Trigonal Sb2PCl from first principles

Sb2PCl was modelled from Sb2PBr (P3m1; itself made from BiTe by substitution) by replacing Br by Cl.

The geometry is from PBE+D3(BJ) (VASP, 370 eV cutoff) under symmetry constraints.

Computing times, on virtual CPUs of a shared server
Method | k-points | One run
PBE+D3(BJ) (VASP) | 9×9×1 | 2.4 min on 1 CPU
LAK (VASP) | 9×9×1 | 44 min on 1 CPU
One run is the wall time to compute the 12-atom cell from scratch, at fixed geometry with those k-points, plus any analysis of its bands, orbitals and charges, which differs between methods.

A machine-learned potential finds that this structure, once disturbed, distorts and gains at least 79 meV per atom. The density of states is a broadened average over interpolated bands, and can be 20% or more from the value at the Fermi level itself. The formation energy's elemental references include orthorhombic P.

Property | PBE+D3(BJ)
Formation energy (eV/atom) | −0.114
Volume per atom (Å³) | 24.74
Density of states within 0.4 eV of E_F (states/eV per atom) | 0.35

It has no band gap in PBE+D3(BJ), and the states at the Fermi level are mainly Sb p, P p and Cl p.

The crystal is trigonal (P3m1). Its primitive cell in fractional coordinates:
a, b, c = 3.793, 3.793, 23.829 Å; α, β, γ = 90°, 90°, 120°
P 0.6667 0.3333 0.9619
P 0 0 0.3508
P 0.6667 0.3333 0.2051
Cl 0.3333 0.6667 0.0609
Cl 0 0 0.6216
Cl 0.3333 0.6667 0.7981
Sb 0.3333 0.6667 0.2901
Sb 0.6667 0.3333 0.7105
Sb 0 0 0.9042
Sb 0 0 0.1432
Sb 0.6667 0.3333 0.4375
Sb 0.3333 0.6667 0.5162